Relaxed structures: CdZn7SeTe7

One point defect at a time was put into CdZn7SeTe7: Te vacancy (site 3 of 7); Zn-on-Te antisite (site 6 of 7). The perfect cell has 32 atoms. Its lattice was held, and the atoms relaxed.

CdZn7SeTe7 (Pm), relaxed in r2SCAN+rVV10:
{"group": "Pm", "cell": {"a": 7.442, "b": 4.296, "c": 14.295, "beta": 100.01}, "sites": [["Cd", "1b", 0.8804, 0.5, 0.139], ["Se", "1b", 0.943, 0.5, 0.3261], ["Te", "1a", 0.1852, 0, 0.5609], ["Te", "1a", 0.4369, 0, 0.312], ["Te", "1a", 0.6764, 0, 0.0577], ["Te", "1a", 0.9372, 0, 0.8115], ["Te", "1b", 0.1963, 0.5, 0.0602], ["Te", "1b", 0.4356, 0.5, 0.8086], ["Te", "1b", 0.6877, 0.5, 0.5606], ["Zn", "1a", 0.1155, 0, 0.3741], ["Zn", "1a", 0.3753, 0, 0.125], ["Zn", "1a", 0.6227, 0, 0.8714], ["Zn", "1a", 0.8739, 0, 0.6247], ["Zn", "1b", 0.1251, 0.5, 0.8735], ["Zn", "1b", 0.374, 0.5, 0.6217], ["Zn", "1b", 0.6349, 0.5, 0.3729]]}

A neutral Te vacancy (site 3 of 7) in CdZn7SeTe7 (Pm), 32-atom cell, relaxed in r2SCAN:
31
Lattice="7.4827 4.3182 0.001 7.4827 -4.3182 0.001 -4.9903 0 -14.1582" pbc="T T T"
Zn 1.282 -2.225 -12.409
Zn 5.091 -0.163 -12.311
Zn -2.449 0.036 -12.32
Zn 1.19 2.137 -12.345
Te 2.524 -0.041 -11.538
Te 9.995 -0.038 -11.499
Te 6.257 2.119 -11.507
Te 6.304 -2.271 -11.162
Zn 2.976 -0.027 -9.002
Zn 5.997 1.747 -8.976
Zn 9.922 0.102 -8.887
Zn 6.439 -2.497 -8.318
Te 7.498 0.018 -7.861
Te 3.678 2.228 -7.915
Te 3.73 -2.173 -7.843
Zn -0.379 0.828 -6.165
Zn 7.637 0.14 -5.17
Zn 3.651 2.193 -5.197
Zn 3.507 -2.179 -5.132
Se 8.692 -2.076 -4.667
Se 8.639 2.268 -4.57
Te 12.488 0.047 -4.471
Te 4.968 0.011 -4.421
Cd 8.714 -2.215 -2.017
Cd 8.752 2.094 -1.96
Zn 4.965 0.025 -1.785
Zn 12.505 -0.019 -1.81
Te 6.157 -2.153 -0.88
Te 10.089 -0.086 -0.801
Te 2.56 -0.024 -0.791
Te 6.176 2.146 -0.822

A neutral Te vacancy (site 3 of 7) in CdZn7SeTe7 (Pm), 32-atom cell, relaxed in PBEsol:
31
Lattice="7.425 4.2874 -0.0016 7.425 -4.2874 -0.0016 -4.947 0 -14.0314" pbc="T T T"
Zn 1.276 -2.209 -12.298
Zn 5.056 -0.161 -12.199
Zn -2.425 0.037 -12.211
Zn 1.183 2.12 -12.234
Te 2.508 -0.041 -11.442
Te 9.923 -0.04 -11.403
Te 6.213 2.105 -11.414
Te 6.259 -2.255 -11.054
Zn 2.958 -0.03 -8.916
Zn 5.956 1.733 -8.892
Zn 9.85 0.097 -8.81
Zn 6.398 -2.492 -8.26
Te 3.722 -2.17 -7.769
Te 7.444 -0.006 -7.788
Te 3.65 2.216 -7.836
Zn -0.363 0.801 -6.108
Zn 3.475 -2.161 -5.087
Zn 7.578 0.145 -5.122
Zn 3.624 2.179 -5.147
Se 8.623 -2.06 -4.624
Se 8.552 2.284 -4.544
Te 4.934 0.008 -4.394
Te 12.395 0.051 -4.44
Cd 8.645 -2.192 -1.995
Cd 8.682 2.083 -1.949
Zn 4.926 0.029 -1.779
Zn 12.412 -0.016 -1.802
Te 6.108 -2.133 -0.878
Te 10.011 -0.08 -0.801
Te 2.537 -0.022 -0.791
Te 6.13 2.133 -0.82

A neutral Te vacancy (site 3 of 7) in CdZn7SeTe7 (Pm), 32-atom cell, relaxed in r2SCAN+rVV10:
31
Lattice="7.4425 4.2964 -0.0009 7.4425 -4.2964 -0.0009 -4.96 0 -14.0769" pbc="T T T"
Zn 1.278 -2.212 -12.334
Zn 1.185 2.126 -12.274
Zn 5.064 -0.158 -12.234
Zn -2.433 0.037 -12.25
Te 2.509 -0.039 -11.465
Te 9.945 -0.038 -11.435
Te 6.228 2.113 -11.437
Te 6.274 -2.262 -11.093
Zn 2.95 -0.026 -8.933
Zn 5.976 1.751 -8.909
Zn 9.87 0.1 -8.834
Zn 6.438 -2.543 -8.274
Te 3.661 2.222 -7.86
Te 3.735 -2.171 -7.802
Te 7.455 -0.01 -7.822
Zn -0.335 0.744 -6.121
Zn 7.588 0.152 -5.154
Zn 3.628 2.189 -5.159
Zn 3.486 -2.157 -5.117
Se 8.638 -2.064 -4.648
Se 8.572 2.298 -4.584
Te 4.943 0.015 -4.4
Te 12.42 0.056 -4.446
Cd 8.665 -2.199 -2.013
Cd 8.697 2.097 -1.977
Zn 4.938 0.029 -1.778
Zn 12.433 -0.012 -1.8
Te 6.123 -2.136 -0.873
Te 10.024 -0.073 -0.8
Te 2.542 -0.021 -0.79
Te 6.142 2.141 -0.821

A neutral Zn-on-Te antisite (site 6 of 7) in CdZn7SeTe7 (Pm), 32-atom cell, relaxed in r2SCAN:
32
Lattice="7.4827 4.3182 0.001 7.4827 -4.3182 0.001 -4.9903 0 -14.1582" pbc="T T T"
Zn -2.515 0 -12.537
Zn 1.288 -2.119 -12.329
Zn 1.288 2.119 -12.329
Zn 5.303 0 -12.23
Te 2.672 0 -11.543
Te 9.989 0 -11.514
Te 6.295 -2.273 -11.422
Te 6.295 2.273 -11.422
Zn 2.545 0 -8.877
Zn 9.971 0 -8.869
Zn 6.235 -2.207 -8.782
Zn 6.235 2.207 -8.782
Te 7.465 0 -8
Te 3.732 -2.176 -7.937
Te 0.057 0 -7.905
Te 3.732 2.176 -7.937
Zn 7.52 0 -5.368
Zn 3.6 -2.139 -5.278
Zn 0.042 0 -5.254
Zn 3.6 2.139 -5.278
Se 8.669 -2.144 -4.628
Se 8.669 2.144 -4.628
Te 4.949 0 -4.422
Te 12.402 0 -4.373
Cd 8.659 -1.52 -2.015
Cd 8.659 1.52 -2.015
Zn 4.691 0 -1.766
Zn 12.744 0 -1.763
Te 2.224 0 -1.003
Te 6.084 -2.065 -0.828
Te 6.084 2.065 -0.828
Zn 10.372 0 -0.477

A neutral Zn-on-Te antisite (site 6 of 7) in CdZn7SeTe7 (Pm), 32-atom cell, relaxed in PBEsol:
32
Lattice="7.425 4.2874 -0.0016 7.425 -4.2874 -0.0016 -4.947 0 -14.0314" pbc="T T T"
Zn -2.508 0 -12.444
Zn 1.27 -2.115 -12.241
Zn 1.27 2.115 -12.241
Zn 5.211 0 -12.082
Te 2.624 0 -11.448
Te 9.908 0 -11.419
Te 6.235 -2.26 -11.338
Te 6.235 2.26 -11.338
Zn 2.525 0 -8.8
Zn 9.89 0 -8.794
Zn 6.186 -2.191 -8.71
Zn 6.186 2.191 -8.71
Te 3.703 -2.16 -7.872
Te 7.406 0 -7.931
Te 3.703 2.16 -7.872
Te 0.06 0 -7.838
Zn 7.473 0 -5.308
Zn 3.58 -2.125 -5.23
Zn 0.055 0 -5.196
Zn 3.58 2.125 -5.23
Se 8.613 -2.126 -4.571
Se 8.613 2.126 -4.571
Te 4.921 0 -4.387
Te 12.318 0 -4.356
Cd 8.618 -1.504 -1.966
Cd 8.618 1.504 -1.966
Zn 4.654 0 -1.753
Zn 12.632 0 -1.763
Te 2.19 0 -1.014
Te 6.047 -2.047 -0.837
Te 6.047 2.047 -0.837
Zn 10.384 0 -0.466

A neutral Zn-on-Te antisite (site 6 of 7) in CdZn7SeTe7 (Pm), 32-atom cell, relaxed in r2SCAN+rVV10:
32
Lattice="7.4425 4.2964 -0.0009 7.4425 -4.2964 -0.0009 -4.96 0 -14.0769" pbc="T T T"
Zn -2.505 0 -12.478
Zn 1.287 -2.106 -12.265
Zn 1.287 2.106 -12.265
Zn 5.286 0 -12.154
Te 2.671 0 -11.486
Te 9.936 0 -11.455
Te 6.264 -2.27 -11.361
Te 6.264 2.27 -11.361
Zn 2.535 0 -8.832
Zn 9.916 0 -8.823
Zn 6.202 -2.2 -8.732
Zn 6.202 2.2 -8.732
Te 7.424 0 -7.959
Te 3.712 -2.166 -7.893
Te 0.063 0 -7.855
Te 3.712 2.166 -7.893
Zn 7.48 0 -5.336
Zn 3.577 -2.127 -5.247
Zn 0.037 0 -5.211
Zn 3.577 2.127 -5.247
Se 8.618 -2.134 -4.598
Se 8.618 2.134 -4.598
Te 4.925 0 -4.4
Te 12.329 0 -4.351
Cd 8.624 -1.505 -1.995
Cd 8.624 1.505 -1.995
Zn 4.66 0 -1.759
Zn 12.67 0 -1.752
Te 2.194 0 -1.013
Te 6.053 -2.051 -0.829
Te 6.053 2.051 -0.829
Zn 10.346 0 -0.477
